Computed properties of Cs2CaZnBr6 (Fm-3m)

This crystal was modelled from Cs2PbZnBr6 (I4/m; itself made from CsPbBr3 by substitution) by replacing Pb by Ca.

VASP relaxed the cell in PBE, with PBE PAW potentials (Ca_sv, Zn, Br, Cs_sv), a 450 eV cutoff, Gaussian smearing of 0.02 eV. That geometry also served for the hybrid HSE06@PBE (GPAW). A copy was also relaxed with the machine-learned potential PET-OMat-S+D3(BJ).

Computing times, on virtual CPUs of a shared server
Method | k-points | One run
PBE (VASP) | 4×4×4 | not given
HSE06@PBE (GPAW) | 3×3×3 | 2.9 min on 4 CPUs
PET-OMat-S+D3(BJ) | n/a | under 1 s on 1 CPU
One run is the wall time to compute the 10-atom cell from scratch, at fixed geometry with those k-points, plus any analysis of its bands, orbitals and charges, which differs between methods.

The formation energy's elemental references include the Br2 molecule.

data_Cs2CaZnBr6
_symmetry_space_group_name_H-M 'Fm-3m'
_symmetry_Int_Tables_number 225
_cell_length_a 11.128
_cell_length_b 11.128
_cell_length_c 11.128
_cell_angle_alpha 90
_cell_angle_beta 90
_cell_angle_gamma 90
loop_
_atom_site_label
_atom_site_fract_x
_atom_site_fract_y
_atom_site_fract_z
Zn1 0 0 0
Br1 0 0 0.2394
Cs1 0.25 0.25 0.25
Ca1 0 0 0.5

Ca has 6 Br at 2.90 Å; Zn has 6 Br at 2.66 Å.

Property | Method and value
Band gap (eV) | PBE gives 2.49, HSE06@PBE gives 3.66
Formation energy (eV/atom) | PBE gives −1.669, PET-OMat-S+D3(BJ) gives −1.859
Volume per atom (Å³) | PBE gives 34.45, PET-OMat-S+D3(BJ) gives 32.97
Bulk modulus (GPa) | PET-OMat-S+D3(BJ) gives 26
Harmonic-mean electron mass (m_e) | PBE gives 0.320

In PBE the gap is direct; the valence edge is mainly Br p.

At 0 K, PET-OMat-S+D3(BJ) finds no imaginary vibration in a supercell of 80 atoms.